Computed properties of Li3PO4 (I4/mmm)

Li3PO4 was derived from Li3TaO4 (I4/mmm) by replacing Ta by P.

Structure relaxed by PBEsol in the program Quantum ESPRESSO. Also run on that structure: the hybrid HSE06 (VASP) and r2SCAN (VASP). Relaxed separately: the machine-learned potential SevenNet-0.

Computing times, on virtual CPUs of a shared Intel Xeon (Granite Rapids) server
Method | k-points | One run
PBEsol (Quantum ESPRESSO) | 8×8×8 | 3.1 min on 1 CPU
r2SCAN (VASP) | 8×8×8 | not given
HSE06 (VASP) | 5×5×5 | not given
SevenNet-0 | n/a | under 1 s on 1 CPU
One run is the wall time to compute the 8-atom cell from scratch, at fixed geometry with those k-points, plus any analysis of its bands, orbitals and charges, which differs between methods.

A machine-learned potential finds that this structure, once disturbed, distorts and gains at least 478 meV per atom. The HSE06 k-mesh misses a band edge, which was reached by a step of 0.37 eV along the PBEsol bands. The formation energy's elemental references include orthorhombic P.

The crystal is tetragonal (I4/mmm). Its primitive cell in fractional coordinates:
a, b, c = 4.959, 4.959, 4.959 Å; α, β, γ = 134.79°, 134.79°, 65.86°
Li 0.5 0.5 0
Li 0.25 0.75 0.5
Li 0.75 0.25 0.5
O 0 0.5 0.5
O 0.8105 0.8105 0
O 0.5 0 0.5
O 0.1895 0.1895 0
P 0 0 0

P has 6 O at 1.58 to 1.91 Å.

Band gap (eV): PBEsol gives 2.59, HSE06 gives 4.36, r2SCAN gives 3.20
Formation energy (eV/atom): PBEsol gives −2.021, SevenNet-0 gives −1.954
Volume per atom (Å³): PBEsol gives 7.56, SevenNet-0 gives 8.05
Bulk modulus (GPa): SevenNet-0 gives 95
Harmonic-mean electron mass (m_e): PBEsol gives 1.042, r2SCAN gives 1.043
Harmonic-mean hole mass (m_e): PBEsol gives 1.40, r2SCAN gives 1.43
Highest TO phonon at Γ (cm⁻¹): PBEsol gives 976, SevenNet-0 gives 873

In PBEsol the gap is indirect; the valence edge is mainly O p; the conduction edge is mainly P s and O p.

A sample of this composition has been made, with a cell that fits Pmn21 (Tarte, 1967).

At 0 K, PBEsol finds it unstable, with imaginary vibration at the zone centre (down to 522i cm⁻¹).